Sr2Au2Al (Fdd2)

The starting structure is a calculated one, made by putting other elements into a structure from the Materials Project or the Crystallography Open Database and relaxing it with the learned potential PET-OMat.

The geometry is from r2SCAN (our DFT code, 500 eV cutoff) under symmetry constraints. Values from PBEsol (our DFT code) and the machine-learned potential SevenNet-0 follow a separate relaxation.

Computing times, on virtual CPUs of a shared AMD EPYC server
Method | k-points | One run
r2SCAN (our DFT code) | 6×6×6 | 2.8 min on 1 CPU
r2SCAN (VASP) | 6×6×6 | not given
PBEsol (our DFT code) | 6×6×6 | 1.9 min on 1 CPU
r2SCAN+D4+SOC (our DFT code) | 6×6×6 | 5.7 min on 2 CPUs
MS1 (VASP) | 6×6×6 | not given
HSE06 (our DFT code) | 6×6×6 | 4.5 min on 8 CPUs
HSEsol (our DFT code) | 6×6×6 | 6.6 min on 8 CPUs
SevenNet-0 | n/a | under 1 s on 1 CPU
One run is the wall time to compute the 10-atom cell from scratch, at fixed geometry with those k-points, plus any analysis of its bands, orbitals and charges, which differs between methods.

The density of states is a broadened average over interpolated bands, and can be 20% or more from the value at the Fermi level itself.

The crystal is orthorhombic (Fdd2). Its primitive cell in JSON:
{"lattice_angstrom": [[0.0, 7.9115, 3.05], [5.5383, 0.0, 3.05], [5.5383, 7.9115, 0.0]], "species": ["Al", "Al", "Sr", "Sr", "Sr", "Sr", "Au", "Au", "Au", "Au"], "fractional": [[0.7218, 0.7218, 0.2782], [0.9718, 0.9718, 0.5282], [0.2855, 0.7144, 0.119], [0.7144, 0.2855, 0.881], [0.369, 0.131, 0.5356], [0.131, 0.369, 0.9645], [0.7264, 0.2866, 0.5323], [0.2866, 0.7264, 0.4547], [0.7953, 0.7177, 0.9634], [0.7177, 0.7953, 0.5236]]}

At 0 K, PBEsol finds no imaginary vibration at the zone centre.

Formation energy (eV/atom): r2SCAN gives −0.705, PBEsol gives −0.642, SevenNet-0 gives −0.685
Volume per atom (Å³): r2SCAN gives 26.73, PBEsol gives 25.86, SevenNet-0 gives 27.04
Bulk modulus (GPa): PBEsol gives 49, SevenNet-0 gives 39
Density of states at E_F (states/eV per atom): r2SCAN gives 0.61, PBEsol gives 0.66
Shear modulus (GPa): PBEsol gives 16, SevenNet-0 gives 14
Debye temperature from elasticity (K): PBEsol gives 166, SevenNet-0 gives 154

It has no band gap in r2SCAN. It has none in HSE06 or HSEsol either.